Relaxed structures: Mg2RuCu

Superlattices of Mg2RuCu and Mg2RuAg were built with (001) interfaces. Each has n planes of Cu and then n of Ag, and n was varied. Each stands free: its atoms and lattice relaxed, so the two kinds of layer share one in-plane lattice. The two pure crystals are given unstrained, in the same structure.

Mg2RuCu (P4/mmm), relaxed in HSE12s:
{"group": "P4/mmm", "cell": {"a": 4.193, "c": 3.388}, "sites": [["Cu", "1c", 0.5, 0.5, 0], ["Mg", "2e", 0, 0.5, 0.5], ["Ru", "1a", 0, 0, 0]]}

Mg4Ru2CuAg (P4/mmm), 1 + 1 superlattice, relaxed in PBEsol:
{"group": "P4/mmm", "cell": {"a": 4.219, "c": 6.875}, "sites": [["Ag", "1c", 0.5, 0.5, 0], ["Cu", "1d", 0.5, 0.5, 0.5], ["Mg", "4i", 0, 0.5, 0.2569], ["Ru", "1a", 0, 0, 0], ["Ru", "1b", 0, 0, 0.5]]}

Mg4Ru2CuAg (P4/mmm), 1 + 1 superlattice, relaxed in HSE06:
{"group": "P4/mmm", "cell": {"a": 4.256, "c": 6.851}, "sites": [["Ag", "1c", 0.5, 0.5, 0], ["Cu", "1d", 0.5, 0.5, 0.5], ["Mg", "4i", 0, 0.5, 0.2568], ["Ru", "1a", 0, 0, 0], ["Ru", "1b", 0, 0, 0.5]]}

Mg4Ru2CuAg (P4/mmm), 1 + 1 superlattice, relaxed in HSE12s:
{"group": "P4/mmm", "cell": {"a": 4.262, "c": 6.812}, "sites": [["Ag", "1c", 0.5, 0.5, 0], ["Cu", "1d", 0.5, 0.5, 0.5], ["Mg", "4i", 0, 0.5, 0.2567], ["Ru", "1a", 0, 0, 0], ["Ru", "1b", 0, 0, 0.5]]}

Mg4Ru2CuAg (P4/mmm), 2 + 2 superlattice, relaxed in r2SCAN:
{"group": "P4/mmm", "cell": {"a": 4.246, "c": 13.725}, "sites": [["Ag", "2h", 0.5, 0.5, 0.1287], ["Cu", "2h", 0.5, 0.5, 0.3789], ["Mg", "2e", 0, 0.5, 0.5], ["Mg", "2f", 0, 0.5, 0], ["Mg", "4i", 0, 0.5, 0.2571], ["Ru", "2g", 0, 0, 0.1279], ["Ru", "2g", 0, 0, 0.378]]}

Mg4Ru2CuAg (P4/mmm), 2 + 2 superlattice, relaxed in PBEsol:
{"group": "P4/mmm", "cell": {"a": 4.218, "c": 13.761}, "sites": [["Ag", "2h", 0.5, 0.5, 0.1285], ["Cu", "2h", 0.5, 0.5, 0.3786], ["Mg", "2e", 0, 0.5, 0.5], ["Mg", "2f", 0, 0.5, 0], ["Mg", "4i", 0, 0.5, 0.2568], ["Ru", "2g", 0, 0, 0.1279], ["Ru", "2g", 0, 0, 0.378]]}

Mg4Ru2CuAg (P4/mmm), 2 + 2 superlattice, relaxed in HSE06:
{"group": "P4/mmm", "cell": {"a": 4.254, "c": 13.716}, "sites": [["Ag", "2h", 0.5, 0.5, 0.1283], ["Cu", "2h", 0.5, 0.5, 0.3783], ["Mg", "2e", 0, 0.5, 0.5], ["Mg", "2f", 0, 0.5, 0], ["Mg", "4i", 0, 0.5, 0.2565], ["Ru", "2g", 0, 0, 0.1276], ["Ru", "2g", 0, 0, 0.3777]]}

Mg4Ru2CuAg (P4/mmm), 2 + 2 superlattice, relaxed in HSE12s:
{"group": "P4/mmm", "cell": {"a": 4.261, "c": 13.629}, "sites": [["Ag", "2h", 0.5, 0.5, 0.1282], ["Cu", "2h", 0.5, 0.5, 0.3782], ["Mg", "2e", 0, 0.5, 0.5], ["Mg", "2f", 0, 0.5, 0], ["Mg", "4i", 0, 0.5, 0.2563], ["Ru", "2g", 0, 0, 0.1275], ["Ru", "2g", 0, 0, 0.3776]]}

Mg4Ru2CuAg (P4/mmm), 3 + 3 superlattice, relaxed in r2SCAN:
{"group": "P4/mmm", "cell": {"a": 4.246, "c": 20.588}, "sites": [["Ag", "1c", 0.5, 0.5, 0], ["Ag", "2h", 0.5, 0.5, 0.1712], ["Cu", "1d", 0.5, 0.5, 0.5], ["Cu", "2h", 0.5, 0.5, 0.338], ["Mg", "4i", 0, 0.5, 0.0856], ["Mg", "4i", 0, 0.5, 0.2568], ["Mg", "4i", 0, 0.5, 0.4189], ["Ru", "1a", 0, 0, 0], ["Ru", "1b", 0, 0, 0.5], ["Ru", "2g", 0, 0, 0.1705], ["Ru", "2g", 0, 0, 0.3373]]}

Mg4Ru2CuAg (P4/mmm), 3 + 3 superlattice, relaxed in PBEsol:
{"group": "P4/mmm", "cell": {"a": 4.218, "c": 20.642}, "sites": [["Ag", "1c", 0.5, 0.5, 0], ["Ag", "2h", 0.5, 0.5, 0.1711], ["Cu", "1d", 0.5, 0.5, 0.5], ["Cu", "2h", 0.5, 0.5, 0.3378], ["Mg", "4i", 0, 0.5, 0.0855], ["Mg", "4i", 0, 0.5, 0.2566], ["Mg", "4i", 0, 0.5, 0.4188], ["Ru", "1a", 0, 0, 0], ["Ru", "1b", 0, 0, 0.5], ["Ru", "2g", 0, 0, 0.1706], ["Ru", "2g", 0, 0, 0.3373]]}

Mg4Ru2CuAg (P4/mmm), 3 + 3 superlattice, relaxed in HSE06:
{"group": "P4/mmm", "cell": {"a": 4.254, "c": 20.576}, "sites": [["Ag", "1c", 0.5, 0.5, 0], ["Ag", "2h", 0.5, 0.5, 0.1708], ["Cu", "1d", 0.5, 0.5, 0.5], ["Cu", "2h", 0.5, 0.5, 0.3374], ["Mg", "4i", 0, 0.5, 0.0853], ["Mg", "4i", 0, 0.5, 0.2562], ["Mg", "4i", 0, 0.5, 0.4186], ["Ru", "1a", 0, 0, 0], ["Ru", "1b", 0, 0, 0.5], ["Ru", "2g", 0, 0, 0.1702], ["Ru", "2g", 0, 0, 0.3369]]}

Mg4Ru2CuAg (P4/mmm), 3 + 3 superlattice, relaxed in HSE12s:
{"group": "P4/mmm", "cell": {"a": 4.261, "c": 20.448}, "sites": [["Ag", "1c", 0.5, 0.5, 0], ["Ag", "2h", 0.5, 0.5, 0.1706], ["Cu", "1d", 0.5, 0.5, 0.5], ["Cu", "2h", 0.5, 0.5, 0.3373], ["Mg", "4i", 0, 0.5, 0.0852], ["Mg", "4i", 0, 0.5, 0.2561], ["Mg", "4i", 0, 0.5, 0.4186], ["Ru", "1a", 0, 0, 0], ["Ru", "1b", 0, 0, 0.5], ["Ru", "2g", 0, 0, 0.1701], ["Ru", "2g", 0, 0, 0.3368]]}

Mg2RuAg (P4/mmm), relaxed in PBEsol:
{"group": "P4/mmm", "cell": {"a": 4.287, "c": 3.455}, "sites": [["Ag", "1c", 0.5, 0.5, 0], ["Mg", "2e", 0, 0.5, 0.5], ["Ru", "1a", 0, 0, 0]]}

Mg2RuAg (P4/mmm), relaxed in HSE06:
{"group": "P4/mmm", "cell": {"a": 4.318, "c": 3.45}, "sites": [["Ag", "1c", 0.5, 0.5, 0], ["Mg", "2e", 0, 0.5, 0.5], ["Ru", "1a", 0, 0, 0]]}

Mg2RuAg (P4/mmm), relaxed in HSE12s:
{"group": "P4/mmm", "cell": {"a": 4.325, "c": 3.427}, "sites": [["Ag", "1c", 0.5, 0.5, 0], ["Mg", "2e", 0, 0.5, 0.5], ["Ru", "1a", 0, 0, 0]]}
